Relaxed structures: AuAsO4

One point defect at a time was put into AuAsO4: Au vacancy; Li interstitial. The perfect cell has 36 atoms. Its lattice was held, and the atoms relaxed.

AuAsO4 (C2/c), relaxed in PBE (VASP):
{"group": "C2/c", "cell": {"a": 8.077, "b": 6.382, "c": 7.821, "beta": 97.6}, "sites": [["As", "4e", 0, 0.0617, 0.25], ["Au", "4c", 0.25, 0.25, 0], ["O", "8f", 0.0215, 0.2176, 0.0715], ["O", "8f", 0.1866, 0.0763, 0.7877]]}

A neutral Au vacancy in AuAsO4 (C2/c), 36-atom cell, spin-polarized, relaxed in PBE (VASP):
{"group": "P-1", "cell": {"a": 7.821, "b": 8.077, "c": 10.39, "alpha": 67.13, "beta": 87.05, "gamma": 82.4}, "sites": [["As", "2i", 0.2474, 0.4813, 0.5387], ["As", "2i", 0.2611, 0.8143, 0.8716], ["As", "2i", 0.2666, 0.1496, 0.1961], ["Au", "1c", 0, 0.5, 0], ["Au", "2i", 0.0031, 0.8327, 0.3224], ["Au", "2i", 0.4972, 0.6739, 0.6589], ["O", "2i", 0.0701, 0.4094, 0.6452], ["O", "2i", 0.0817, 0.0691, 0.2922], ["O", "2i", 0.0827, 0.7344, 0.978], ["O", "2i", 0.2085, 0.3832, 0.1216], ["O", "2i", 0.2092, 0.0486, 0.7928], ["O", "2i", 0.2128, 0.7127, 0.4414], ["O", "2i", 0.2754, 0.7004, 0.7571], ["O", "2i", 0.284, 0.34, 0.4481], ["O", "2i", 0.344, 0.0366, 0.0925], ["O", "2i", 0.4248, 0.1127, 0.3217], ["O", "2i", 0.426, 0.4545, 0.6414], ["O", "2i", 0.4462, 0.7659, 0.9681]]}

A neutral Li interstitial in AuAsO4 (C2/c), 36-atom cell, relaxed in PBE (VASP):
37
Lattice="-0.9341 0 7.765 8.0763 0 -0.1038 -4.0381 9.5727 0.0519" pbc="T T T"
Au 2.018 1.461 -0.001
Au 5.988 4.736 -0.048
Au 2.014 7.851 0.003
O 4.049 4.568 0.514
O 0.067 1.261 0.556
O 0.094 7.689 0.573
O 2.264 2.66 1.601
O 2.322 8.993 1.639
O -1.787 5.924 1.668
As 3.743 3.529 1.876
As -0.248 0.292 1.995
As -0.27 6.711 1.967
O 5.193 2.603 2.083
O 1.17 5.769 2.211
O -2.803 9.004 2.275
O -0.556 1.355 3.315
O 3.439 4.476 3.311
O -0.573 7.693 3.376
Au 5.562 1.521 3.792
Au 1.518 4.698 3.876
Au -2.503 7.88 3.929
O 3.598 1.662 4.38
O 3.628 8.101 4.374
O -0.401 4.884 4.455
O 6.042 0.54 5.584
O 1.878 3.647 5.559
O -2.208 6.749 5.574
As 3.275 2.65 5.757
As 3.365 9.027 5.819
As -0.734 5.873 5.851
O 0.741 6.751 6.121
O 0.832 0.266 6.155
O 4.822 3.381 6.177
Li 5.982 1.966 6.923
O 2.991 1.683 7.183
O -1.081 4.853 7.221
O 3.003 8.008 7.182
